Relaxed structures: NbIr

In NbIr, one Nb atom in 16 was replaced by Ag or Cd. All runs used one cell of 32 atoms, in which the atoms and the lattice relaxed.

NbIr (P4/mmm), relaxed in optPBE-vdW (VASP):
{"group": "P4/mmm", "cell": {"a": 2.882, "c": 3.9}, "sites": [["Ir", "1d", 0.5, 0.5, 0.5], ["Nb", "1a", 0, 0, 0]]}

Ag substituting for Nb in NbIr (P4/mmm), 1 in 16, relaxed in r2SCAN (our DFT code):
{"group": "I4/mmm", "cell": {"a": 8.093, "c": 15.444}, "sites": [["Ag", "2a", 0, 0, 0], ["Ir", "16n", 0, 0.2485, 0.3762], ["Ir", "16n", 0, 0.2501, 0.1258], ["Nb", "2b", 0, 0, 0.5], ["Nb", "4c", 0, 0.5, 0], ["Nb", "4d", 0, 0.5, 0.25], ["Nb", "4e", 0, 0, 0.252], ["Nb", "8f", 0.25, 0.25, 0.25], ["Nb", "8h", 0.2475, 0.2475, 0]]}

Ag substituting for Nb in NbIr (P4/mmm), 1 in 16, relaxed in PBEsol (our DFT code):
{"group": "I4/mmm", "cell": {"a": 8.032, "c": 15.403}, "sites": [["Ag", "2a", 0, 0, 0], ["Ir", "16n", 0, 0.2488, 0.376], ["Ir", "16n", 0, 0.25, 0.1258], ["Nb", "2b", 0, 0, 0.5], ["Nb", "4c", 0, 0.5, 0], ["Nb", "4d", 0, 0.5, 0.25], ["Nb", "4e", 0, 0, 0.2522], ["Nb", "8f", 0.25, 0.25, 0.25], ["Nb", "8h", 0.2482, 0.2482, 0]]}

Ag substituting for Nb in NbIr (P4/mmm), 1 in 16, relaxed in optPBE-vdW (VASP):
{"group": "I4/mmm", "cell": {"a": 8.154, "c": 15.571}, "sites": [["Ag", "2a", 0, 0, 0], ["Ir", "16n", 0, 0.2486, 0.3759], ["Ir", "16n", 0, 0.2506, 0.1261], ["Nb", "2b", 0, 0, 0.5], ["Nb", "4c", 0, 0.5, 0], ["Nb", "4d", 0, 0.5, 0.25], ["Nb", "4e", 0, 0, 0.2518], ["Nb", "8f", 0.25, 0.25, 0.25], ["Nb", "8h", 0.2486, 0.2486, 0]]}

Ag substituting for Nb in NbIr (P4/mmm), 1 in 16, relaxed in r2SCAN+SOC (our DFT code):
{"group": "I4/mmm", "cell": {"a": 8.088, "c": 15.464}, "sites": [["Ag", "2a", 0, 0, 0], ["Ir", "16n", 0, 0.2486, 0.3764], ["Ir", "16n", 0, 0.2499, 0.1257], ["Nb", "2b", 0, 0, 0.5], ["Nb", "4c", 0, 0.5, 0], ["Nb", "4d", 0, 0.5, 0.25], ["Nb", "4e", 0, 0, 0.2522], ["Nb", "8f", 0.25, 0.25, 0.25], ["Nb", "8h", 0.247, 0.247, 0]]}

Ag substituting for Nb in NbIr (P4/mmm), 1 in 16, relaxed in HSE06 (our DFT code):
{"group": "I4/mmm", "cell": {"a": 8.059, "c": 15.374}, "sites": [["Ag", "2a", 0, 0, 0], ["Ir", "16n", 0, 0.2482, 0.376], ["Ir", "16n", 0, 0.2503, 0.1251], ["Nb", "2b", 0, 0, 0.5], ["Nb", "4c", 0, 0.5, 0], ["Nb", "4d", 0, 0.5, 0.25], ["Nb", "4e", 0, 0, 0.2519], ["Nb", "8f", 0.25, 0.25, 0.25], ["Nb", "8h", 0.2479, 0.2479, 0]]}

Ag substituting for Nb in NbIr (P4/mmm), 1 in 16, relaxed in HSE12s (our DFT code):
{"group": "I4/mmm", "cell": {"a": 8.046, "c": 15.343}, "sites": [["Ag", "2a", 0, 0, 0], ["Ir", "16n", 0, 0.2482, 0.376], ["Ir", "16n", 0, 0.2505, 0.1252], ["Nb", "2b", 0, 0, 0.5], ["Nb", "4c", 0, 0.5, 0], ["Nb", "4d", 0, 0.5, 0.25], ["Nb", "4e", 0, 0, 0.2515], ["Nb", "8f", 0.25, 0.25, 0.25], ["Nb", "8h", 0.2481, 0.2481, 0]]}

Cd substituting for Nb in NbIr (P4/mmm), 1 in 16, relaxed in r2SCAN (our DFT code):
{"group": "I4/mmm", "cell": {"a": 8.111, "c": 15.434}, "sites": [["Cd", "2a", 0, 0, 0], ["Ir", "16n", 0, 0.2487, 0.3751], ["Ir", "16n", 0, 0.2522, 0.1258], ["Nb", "2b", 0, 0, 0.5], ["Nb", "4c", 0, 0.5, 0], ["Nb", "4d", 0, 0.5, 0.25], ["Nb", "4e", 0, 0, 0.2499], ["Nb", "8f", 0.25, 0.25, 0.25], ["Nb", "8h", 0.2473, 0.2473, 0.5]]}

Cd substituting for Nb in NbIr (P4/mmm), 1 in 16, relaxed in PBEsol (our DFT code):
{"group": "I4/mmm", "cell": {"a": 8.051, "c": 15.391}, "sites": [["Cd", "2a", 0, 0, 0], ["Ir", "16n", 0, 0.2488, 0.3752], ["Ir", "16n", 0, 0.252, 0.126], ["Nb", "2b", 0, 0, 0.5], ["Nb", "4c", 0, 0.5, 0], ["Nb", "4d", 0, 0.5, 0.25], ["Nb", "4e", 0, 0, 0.2502], ["Nb", "8f", 0.25, 0.25, 0.25], ["Nb", "8h", 0.2474, 0.2474, 0.5]]}

Cd substituting for Nb in NbIr (P4/mmm), 1 in 16, relaxed in optPBE-vdW (VASP):
{"group": "I4/mmm", "cell": {"a": 8.174, "c": 15.562}, "sites": [["Cd", "2a", 0, 0, 0], ["Ir", "16n", 0, 0.2487, 0.3751], ["Ir", "16n", 0, 0.2528, 0.1263], ["Nb", "2b", 0, 0, 0.5], ["Nb", "4c", 0, 0.5, 0], ["Nb", "4d", 0, 0.5, 0.25], ["Nb", "4e", 0, 0, 0.25], ["Nb", "8f", 0.25, 0.25, 0.25], ["Nb", "8h", 0.2468, 0.2468, 0.5]]}

Cd substituting for Nb in NbIr (P4/mmm), 1 in 16, relaxed in r2SCAN+SOC (our DFT code):
{"group": "I4/mmm", "cell": {"a": 8.105, "c": 15.458}, "sites": [["Cd", "2a", 0, 0, 0], ["Ir", "16n", 0, 0.2487, 0.3752], ["Ir", "16n", 0, 0.252, 0.1257], ["Nb", "2b", 0, 0, 0.5], ["Nb", "4c", 0, 0.5, 0], ["Nb", "4d", 0, 0.5, 0.25], ["Nb", "4e", 0, 0, 0.25], ["Nb", "8f", 0.25, 0.25, 0.25], ["Nb", "8h", 0.2473, 0.2473, 0.5]]}

Cd substituting for Nb in NbIr (P4/mmm), 1 in 16, relaxed in HSE06 (our DFT code):
{"group": "I4/mmm", "cell": {"a": 8.076, "c": 15.368}, "sites": [["Cd", "2a", 0, 0, 0], ["Ir", "16n", 0, 0.2486, 0.375], ["Ir", "16n", 0, 0.2522, 0.1254], ["Nb", "2b", 0, 0, 0.5], ["Nb", "4c", 0, 0.5, 0], ["Nb", "4d", 0, 0.5, 0.25], ["Nb", "4e", 0, 0, 0.2498], ["Nb", "8f", 0.25, 0.25, 0.25], ["Nb", "8h", 0.2467, 0.2467, 0.5]]}

Cd substituting for Nb in NbIr (P4/mmm), 1 in 16, relaxed in HSE12s (our DFT code):
{"group": "I4/mmm", "cell": {"a": 8.063, "c": 15.337}, "sites": [["Cd", "2a", 0, 0, 0], ["Ir", "16n", 0, 0.2485, 0.3749], ["Ir", "16n", 0, 0.2524, 0.1253], ["Nb", "2b", 0, 0, 0.5], ["Nb", "4c", 0, 0.5, 0], ["Nb", "4d", 0, 0.5, 0.25], ["Nb", "4e", 0, 0, 0.2495], ["Nb", "8f", 0.25, 0.25, 0.25], ["Nb", "8h", 0.2465, 0.2465, 0.5]]}
